Relaxed structures: HfWO5

Hydrostatic pressure was applied to HfWO5. The atoms and the lattice relaxed at each pressure.

HfWO5 (I4mm), at 4 GPa, relaxed in r2SCAN (VASP):
{"group": "I4mm", "cell": {"a": 5.272, "c": 9.381}, "sites": [["Hf", "2a", 0, 0, 0.2012], ["O", "2a", 0, 0, 0.9931], ["O", "8c", 0.2405, 0.2405, 0.7511], ["W", "2a", 0, 0, 0.8011]]}

HfWO5 (I4mm), at 4 GPa, relaxed in PBEsol (VASP):
{"group": "I4mm", "cell": {"a": 5.261, "c": 9.419}, "sites": [["Hf", "2a", 0, 0, 0.1998], ["O", "2a", 0, 0, 0.9927], ["O", "8c", 0.2409, 0.2409, 0.7515], ["W", "2a", 0, 0, 0.8014]]}

HfWO5 (I4mm), at 8 GPa, relaxed in r2SCAN (VASP):
{"group": "I4mm", "cell": {"a": 5.27, "c": 9.1}, "sites": [["Hf", "2a", 0, 0, 0.2071], ["O", "2a", 0, 0, 0.9954], ["O", "8c", 0.24, 0.24, 0.7496], ["W", "2a", 0, 0, 0.7992]]}

HfWO5 (I4mm), at 8 GPa, relaxed in PBEsol (VASP):
{"group": "I4mm", "cell": {"a": 5.26, "c": 9.136}, "sites": [["Hf", "2a", 0, 0, 0.2056], ["O", "2a", 0, 0, 0.9951], ["O", "8c", 0.2403, 0.2403, 0.7499], ["W", "2a", 0, 0, 0.7996]]}

HfWO5 (I4mm), at 12 GPa, relaxed in r2SCAN (VASP) (doubtful):
{"group": "I4mm", "cell": {"a": 5.305, "c": 8.482}, "sites": [["Hf", "2a", 0, 0, 0.2274], ["O", "2a", 0, 0, 0.0027], ["O", "8c", 0.2383, 0.2383, 0.7437], ["W", "2a", 0, 0, 0.7951]]}

HfWO5 (I4mm), at 12 GPa, relaxed in PBEsol (VASP):
{"group": "I4mm", "cell": {"a": 5.312, "c": 8.258}, "sites": [["Hf", "2a", 0, 0, 0.2373], ["O", "2a", 0, 0, 0.0065], ["O", "8c", 0.2381, 0.2381, 0.7406], ["W", "2a", 0, 0, 0.7937]]}
